Relaxed structures: Ti3Mo2Ni

The amount of Zr in Ti3Mo2Ni was varied, by putting it in place of one Ti atom (14-fold site) in cells of 24 and 12 atoms. In each cell the atoms and the lattice relaxed.

Ti3Mo2Ni (P4/mmm), relaxed in HISS:
{"group": "P4/mmm", "cell": {"a": 3.116, "c": 9.161}, "sites": [["Mo", "2h", 0.5, 0.5, 0.1742], ["Ni", "1d", 0.5, 0.5, 0.5], ["Ti", "1a", 0, 0, 0], ["Ti", "2g", 0, 0, 0.3355]]}

Ti3Mo2Ni (P4/mmm), relaxed in HSE06:
{"group": "P4/mmm", "cell": {"a": 3.125, "c": 9.163}, "sites": [["Mo", "2h", 0.5, 0.5, 0.1742], ["Ni", "1d", 0.5, 0.5, 0.5], ["Ti", "1a", 0, 0, 0], ["Ti", "2g", 0, 0, 0.3357]]}

Zr substituting for Ti (14-fold site) in Ti3Mo2Ni (P4/mmm), 8.33% Zr, relaxed in r2SCAN:
{"group": "I4mm", "cell": {"a": 6.293, "c": 18.42}, "sites": [["Mo", "8c", 0.2469, 0.2469, 0.4147], ["Mo", "8c", 0.2495, 0.2495, 0.0872], ["Ni", "8c", 0.2375, 0.2375, 0.2489], ["Ti", "2a", 0, 0, 0.0006], ["Ti", "2a", 0, 0, 0.1684], ["Ti", "2a", 0, 0, 0.3323], ["Ti", "2a", 0, 0, 0.5003], ["Ti", "2a", 0, 0, 0.6652], ["Ti", "4b", 0, 0.5, 0.0009], ["Ti", "4b", 0, 0.5, 0.1696], ["Ti", "4b", 0, 0.5, 0.3318], ["Zr", "2a", 0, 0, 0.8251]]}

Zr substituting for Ti (14-fold site) in Ti3Mo2Ni (P4/mmm), 8.33% Zr, relaxed in PBEsol:
{"group": "I4mm", "cell": {"a": 6.244, "c": 18.267}, "sites": [["Mo", "8c", 0.2469, 0.2469, 0.4149], ["Mo", "8c", 0.2495, 0.2495, 0.0871], ["Ni", "8c", 0.2382, 0.2382, 0.2489], ["Ti", "2a", 0, 0, 0.0006], ["Ti", "2a", 0, 0, 0.1684], ["Ti", "2a", 0, 0, 0.3322], ["Ti", "2a", 0, 0, 0.5005], ["Ti", "2a", 0, 0, 0.6656], ["Ti", "4b", 0, 0.5, 0.0009], ["Ti", "4b", 0, 0.5, 0.1696], ["Ti", "4b", 0, 0.5, 0.3317], ["Zr", "2a", 0, 0, 0.8253]]}

Zr substituting for Ti (14-fold site) in Ti3Mo2Ni (P4/mmm), 8.33% Zr, relaxed in HISS:
{"group": "I4mm", "cell": {"a": 6.276, "c": 18.36}, "sites": [["Mo", "8c", 0.2472, 0.2472, 0.4145], ["Mo", "8c", 0.2496, 0.2496, 0.0875], ["Ni", "8c", 0.2375, 0.2375, 0.2491], ["Ti", "2a", 0, 0, 0.0014], ["Ti", "2a", 0, 0, 0.1677], ["Ti", "2a", 0, 0, 0.3343], ["Ti", "2a", 0, 0, 0.4993], ["Ti", "2a", 0, 0, 0.6619], ["Ti", "4b", 0, 0.5, 0.001], ["Ti", "4b", 0, 0.5, 0.1678], ["Ti", "4b", 0, 0.5, 0.334], ["Zr", "2a", 0, 0, 0.8252]]}

Zr substituting for Ti (14-fold site) in Ti3Mo2Ni (P4/mmm), 8.33% Zr, relaxed in HSE06:
{"group": "I4mm", "cell": {"a": 6.287, "c": 18.366}, "sites": [["Mo", "8c", 0.2471, 0.2471, 0.4147], ["Mo", "8c", 0.2495, 0.2495, 0.0873], ["Ni", "8c", 0.2382, 0.2382, 0.2491], ["Ti", "2a", 0, 0, 0.0011], ["Ti", "2a", 0, 0, 0.1676], ["Ti", "2a", 0, 0, 0.3338], ["Ti", "2a", 0, 0, 0.4997], ["Ti", "2a", 0, 0, 0.6629], ["Ti", "4b", 0, 0.5, 0.001], ["Ti", "4b", 0, 0.5, 0.168], ["Ti", "4b", 0, 0.5, 0.3335], ["Zr", "2a", 0, 0, 0.8258]]}

Zr substituting for Ti (14-fold site) in Ti3Mo2Ni (P4/mmm), 16.7% Zr, relaxed in r2SCAN:
12
Lattice="-3.1642 3.1642 0 -3.1642 -3.1642 0 0 3.1642 9.2715" pbc="T T T"
Mo -4.746 1.582 1.541
Mo -1.582 1.582 1.541
Ti -3.164 0 3.083
Zr -3.164 3.164 3.202
Ni -4.746 1.582 4.693
Ni -1.582 1.582 4.693
Ti -3.164 0 6.135
Ti -3.164 3.164 6.213
Mo -4.746 1.582 7.654
Mo -1.582 1.582 7.654
Ti -3.164 0 9.242
Ti -3.164 3.164 9.248

Zr substituting for Ti (14-fold site) in Ti3Mo2Ni (P4/mmm), 16.7% Zr, relaxed in PBEsol:
12
Lattice="-3.1386 3.1386 0 -3.1386 -3.1386 0 0 3.1386 9.1906" pbc="T T T"
Mo -4.708 1.569 1.527
Mo -1.569 1.569 1.527
Ti -3.139 0 3.065
Zr -3.139 3.139 3.172
Ni -4.708 1.569 4.652
Ni -1.569 1.569 4.652
Ti -3.139 0 6.082
Ti -3.139 3.139 6.154
Mo -4.708 1.569 7.588
Mo -1.569 1.569 7.588
Ti -3.139 0 9.16
Ti -3.139 3.139 9.168

Zr substituting for Ti (14-fold site) in Ti3Mo2Ni (P4/mmm), 16.7% Zr, relaxed in HISS:
12
Lattice="-3.1577 3.1577 0 -3.1577 -3.1577 0 0 3.1577 9.2176" pbc="T T T"
Mo -4.737 1.579 1.529
Mo -1.579 1.579 1.529
Ti -3.158 0 3.009
Zr -3.158 3.158 3.185
Ni -4.737 1.579 4.662
Ni -1.579 1.579 4.662
Ti -3.158 0 6.112
Ti -3.158 3.158 6.219
Mo -4.737 1.579 7.613
Mo -1.579 1.579 7.613
Ti -3.158 0 9.195
Ti -3.158 3.158 9.194

Zr substituting for Ti (14-fold site) in Ti3Mo2Ni (P4/mmm), 16.7% Zr, relaxed in HSE06:
12
Lattice="-3.1633 3.1633 0 -3.1633 -3.1633 0 0 3.1633 9.2248" pbc="T T T"
Mo -4.745 1.582 1.532
Mo -1.582 1.582 1.532
Ti -3.163 0 3.027
Zr -3.163 3.163 3.179
Ni -4.745 1.582 4.665
Ni -1.582 1.582 4.665
Ti -3.163 0 6.121
Ti -3.163 3.163 6.213
Mo -4.745 1.582 7.619
Mo -1.582 1.582 7.619
Ti -3.163 0 9.201
Ti -3.163 3.163 9.202
